Computed properties of LuYInGa (P4mm)

This crystal was modelled from LaYInGa (P4mm) by replacing La by Lu.

r2SCAN: meta-GGA DFT (our DFT code), gave the structure
PBEsol: plane-wave DFT (our DFT code), relaxed for itself

Computing times, on virtual CPUs of a shared Intel Xeon server
Method | k-points | One run
r2SCAN (our DFT code) | 10×10×5 | 66 s on 1 CPU
PBEsol (our DFT code) | 10×10×5 | 46 s on 1 CPU
rSCAN (VASP) | 10×10×5 | not given
HSE06 (our DFT code) | 8×8×4 | 2.3 min on 2 CPUs
HISS+SOC (our DFT code) | 8×8×4 | 4.3 min on 8 CPUs
One run is the wall time to compute the 4-atom cell from scratch, at fixed geometry with those k-points, plus any analysis of its bands, orbitals and charges, which differs between methods.

The plasma energy is the unscreened one, from the bands' slopes on the Fermi surface, which was sampled on a fine grid of its own, and not on the k-mesh. It is not the plasmon's energy, which is shifted by transitions between bands. Among metals that have been measured, Drude fits to optical data mostly come within 10% of such values for simple and noble metals. They are up to about 40% lower for transition metals and their compounds, and lower still for strongly correlated ones. The mean over directions is a root mean square. The product ρλ of resistivity and mean free path follows from the Fermi surface alone, which was sampled on a fine grid of its own, and not on the k-mesh. It assumes one mean free path λ for all electrons, and gives neither ρ nor λ by itself. The smaller it is, the less resistivity a thin film's or wire's surfaces add. As a guide to real films it is rough: among metals that have been measured, fits to resistivity against thickness match it for some, and are larger for most, at times tenfold. The mean over directions is a harmonic one.

The crystal is tetragonal, P4mm (No. 99), with a = 3.467 Å, c = 7.869 Å. Its sites are Ga 1b (1/2, 1/2, 0.229); Y 1a (0, 0, 0.468); In 1b (1/2, 1/2, 0.742); Lu 1a (0, 0, 0.004).

Method | Formation energy (eV/atom) | Volume per atom (Å³) | Drude plasma energy (mean over directions), in eV | Resistivity times mean free path, ρλ (mean over directions), in 10⁻¹⁶ Ω m²
r2SCAN | −0.587 | 23.64 | 4.44 | 16.8
PBEsol | −0.543 | 22.88 | 4.30 | 17.0

It has no band gap in r2SCAN, and the states at the Fermi level are mainly Y d and Lu d. It has none in HSE06 or HISS+SOC either. Local-orbital PBEsol in the program CP2K has no result, as it failed a test of convergence.

At 0 K, PBEsol finds an imaginary vibration in a supercell of 128 atoms, which may only come from too few k-points.